Relaxed structures: Cd2Zn5S7

In Cd2Zn5S7, every S atom was replaced by Se or Te. Each began in the structure of Cd2Zn5S7, and the atoms and the lattice relaxed within its symmetry.

Cd2Zn5S7 (R3m), relaxed in vdW-DF (SIESTA):
{"group": "R3m", "cell": {"a": 4.028, "c": 69.715}, "sites": [["Cd", "3a", 0, 0, 0.0008], ["Cd", "3a", 0, 0, 0.5695], ["S", "3a", 0, 0, 0.0615], ["S", "3a", 0, 0, 0.1529], ["S", "3a", 0, 0, 0.2513], ["S", "3a", 0, 0, 0.4405], ["S", "3a", 0, 0, 0.5321], ["S", "3a", 0, 0, 0.6827], ["S", "3a", 0, 0, 0.9635], ["Zn", "3a", 0, 0, 0.0961], ["Zn", "3a", 0, 0, 0.1876], ["Zn", "3a", 0, 0, 0.2858], ["Zn", "3a", 0, 0, 0.4751], ["Zn", "3a", 0, 0, 0.7172]]}

Cd2Zn5Te7 (R3m), relaxed in vdW-DF (SIESTA):
{"group": "R3m", "cell": {"a": 4.563, "c": 78.985}, "sites": [["Cd", "3a", 0, 0, 0.0005], ["Cd", "3a", 0, 0, 0.57], ["Te", "3a", 0, 0, 0.061], ["Te", "3a", 0, 0, 0.1534], ["Te", "3a", 0, 0, 0.2512], ["Te", "3a", 0, 0, 0.4404], ["Te", "3a", 0, 0, 0.533], ["Te", "3a", 0, 0, 0.6816], ["Te", "3a", 0, 0, 0.9637], ["Zn", "3a", 0, 0, 0.0958], ["Zn", "3a", 0, 0, 0.1884], ["Zn", "3a", 0, 0, 0.2859], ["Zn", "3a", 0, 0, 0.4754], ["Zn", "3a", 0, 0, 0.7165]]}

Cd2Zn5Se7 (R3m), held on the lattice of Cd2Zn5S7, relaxed in r2SCAN (our DFT code):
{"group": "R3m", "cell": {"a": 3.892, "c": 67.687}, "sites": [["Cd", "3a", 0, 0, 0.4313], ["Cd", "3a", 0, 0, 0.9997], ["Se", "3a", 0, 0, 0.0367], ["Se", "3a", 0, 0, 0.3167], ["Se", "3a", 0, 0, 0.4683], ["Se", "3a", 0, 0, 0.5595], ["Se", "3a", 0, 0, 0.7484], ["Se", "3a", 0, 0, 0.8472], ["Se", "3a", 0, 0, 0.9382], ["Zn", "3a", 0, 0, 0.2822], ["Zn", "3a", 0, 0, 0.5248], ["Zn", "3a", 0, 0, 0.7139], ["Zn", "3a", 0, 0, 0.8125], ["Zn", "3a", 0, 0, 0.9037]]}

Cd2Zn5Se7 (R3m), held on the lattice of Cd2Zn5S7, relaxed in PBEsol (our DFT code):
{"group": "R3m", "cell": {"a": 3.865, "c": 67.172}, "sites": [["Cd", "3a", 0, 0, 0.4313], ["Cd", "3a", 0, 0, 0.9998], ["Se", "3a", 0, 0, 0.0367], ["Se", "3a", 0, 0, 0.3168], ["Se", "3a", 0, 0, 0.4683], ["Se", "3a", 0, 0, 0.5595], ["Se", "3a", 0, 0, 0.7484], ["Se", "3a", 0, 0, 0.8472], ["Se", "3a", 0, 0, 0.9383], ["Zn", "3a", 0, 0, 0.2822], ["Zn", "3a", 0, 0, 0.5248], ["Zn", "3a", 0, 0, 0.7139], ["Zn", "3a", 0, 0, 0.8124], ["Zn", "3a", 0, 0, 0.9036]]}
